Relaxed structures: PdTeSe

In PdTeSe, every Pd atom was replaced by Zr, Hf or Pt. Each began in the structure of PdTeSe, and the atoms and the lattice relaxed within its symmetry.

HfTeSe (P3m1), held on the lattice of PdTeSe, relaxed in PBE+D3(BJ) (GPAW):
{"group": "P3m1", "cell": {"a": 3.903, "c": 4.852}, "sites": [["Hf", "1a", 0, 0, 0.9734], ["Se", "1b", "1/3", "2/3", 0.7233], ["Te", "1c", "2/3", "1/3", 0.3033]]}
